Relaxed structures: Mn2Fe3Ni5

In Mn2Fe3Ni5, every Ni atom was replaced by Co or Pt. Each began in the structure of Mn2Fe3Ni5, and the atoms and the lattice relaxed within its symmetry.

Mn2Fe3Ni5 (P4/mmm), spin-polarized, relaxed in r2SCAN (doubtful):
{"group": "P4/mmm", "cell": {"a": 2.625, "c": 16.905}, "sites": [["Fe", "1a", 0, 0, 0], ["Fe", "2g", 0, 0, 0.4007], ["Mn", "2g", 0, 0, 0.2001], ["Ni", "1d", 0.5, 0.5, 0.5], ["Ni", "2h", 0.5, 0.5, 0.0975], ["Ni", "2h", 0.5, 0.5, 0.3026]]}

Mn2Fe3Pt5 (P4/mmm), spin-polarized, not the ground state, relaxed in r2SCAN:
{"group": "P4/mmm", "cell": {"a": 2.8, "c": 18.286}, "sites": [["Fe", "1a", 0, 0, 0], ["Fe", "2g", 0, 0, 0.401], ["Mn", "2g", 0, 0, 0.2003], ["Pt", "1d", 0.5, 0.5, 0.5], ["Pt", "2h", 0.5, 0.5, 0.0974], ["Pt", "2h", 0.5, 0.5, 0.3031]]}

Mn2Fe3Pt5 (P4/mmm), held on the lattice of Mn2Fe3Ni5, spin-polarized, relaxed in PBEsol (doubtful):
{"group": "P4/mmm", "cell": {"a": 2.448, "c": 17.78}, "sites": [["Fe", "1a", 0, 0, 0], ["Fe", "2g", 0, 0, 0.3996], ["Mn", "2g", 0, 0, 0.1997], ["Pt", "1d", 0.5, 0.5, 0.5], ["Pt", "2h", 0.5, 0.5, 0.1006], ["Pt", "2h", 0.5, 0.5, 0.2989]]}

Mn2Fe3Pt5 (P4/mmm), held on the lattice of Mn2Fe3Ni5, spin-polarized, relaxed in r2SCAN (doubtful):
{"group": "P4/mmm", "cell": {"a": 2.624, "c": 16.906}, "sites": [["Fe", "1a", 0, 0, 0], ["Fe", "2g", 0, 0, 0.4009], ["Mn", "2g", 0, 0, 0.2004], ["Pt", "1d", 0.5, 0.5, 0.5], ["Pt", "2h", 0.5, 0.5, 0.0987], ["Pt", "2h", 0.5, 0.5, 0.302]]}
